Crystal record: W2HfVS8 (Pma2)

W2HfVS8 was modelled from WMoS4 (Cmm2) by replacing Mo by V, then making a 2 + 2 superlattice of V and Hf (010) planes (on the ordered crystal's own axes).

VASP relaxed the cell in r2SCAN+D3(BJ), with PBE PAW potentials (S, V_sv, Hf_pv, W_sv), a 500 eV cutoff, Gaussian smearing of 0.1 eV. That geometry also served for TASK (VASP). A copy was also relaxed with rev-vdW-DF2 (VASP).

Computing times, on virtual CPUs of a shared Intel Xeon server
Method | k-points | One run
r2SCAN+D3(BJ) (VASP) | 9×6×1 | not given
r2SCAN+D3(BJ) (GPAW) | 9×6×1 | 31 min on 8 CPUs
rev-vdW-DF2 (VASP) | 9×6×1 | not given
TASK (VASP) | 9×6×1 | not given
PBEsol+DMFT (w2dynamics) | 10×6×2 | not given
One run is the wall time to compute the 24-atom cell from scratch, at fixed geometry with those k-points, plus any analysis of its bands, orbitals and charges, which differs between methods. DMFT's k-points and times are for primitive cells, which can have fewer atoms, and one run covers its bands and all the iterations of its loop.

A machine-learned potential finds that this structure, once disturbed, distorts and gains at least 7 meV per atom. The formation energy's elemental references include the S8 molecule. TASK is a meta-GGA for band gaps, whose exchange depends strongly on the kinetic energy density, with LDA correlation. The density of states is a broadened average over interpolated bands, and can be 20% or more from the value at the Fermi level itself. A review of the runs doubts the density of states from r2SCAN+D3(BJ) (VASP) and TASK (VASP), as the average over energy may be far from the value at the Fermi level itself, and can even change the other way.

Method | Formation energy (eV/atom) | Volume per atom (Å³) | Density of states within 0.4 eV of E_F (states/eV per atom)
r2SCAN+D3(BJ) | −1.075 | 18.82 | 0.46
rev-vdW-DF2 | −1.040 | 18.73 | 0.54
TASK | n/a | n/a | 0.40

It has no band gap in r2SCAN+D3(BJ), and the states at the Fermi level are mainly W d, V d and S p. Dynamical mean-field theory (PBEsol+DMFT in w2dynamics; U = 4.9 eV and J = 0.64 eV on V d; a static U of 3 eV on S p) describes the paramagnet at 600 K. Such results depend on U and J, and some true Mott insulators stay metals. The paramagnet is a Fermi liquid. It has a mass enhancement of 1.1 and no large unscreened d moment.

The crystal is orthorhombic, Pma2 (No. 28), with a = 3.245 Å, b = 24.560 Å, c = 5.668 Å. Its sites are S 2c (1/4, 0.0612, 0.324), 2c (1/4, 0.5626, 0.337), 2c (1/4, 0.6824, 0.338), 2c (1/4, 0.1937, 0.324), 2c (3/4, 0.0649, 0.844), 2c (1/4, 0.4376, 0.827), 2c (3/4, 0.1896, 0.845), 2c (1/4, 0.3168, 0.827); Hf 2c (3/4, 0.1275, 0.485); V 2c (1/4, 0.3775, 0.494); W 2c (1/4, 0.1272, 0.008), 2c (1/4, 0.6228, 0.003).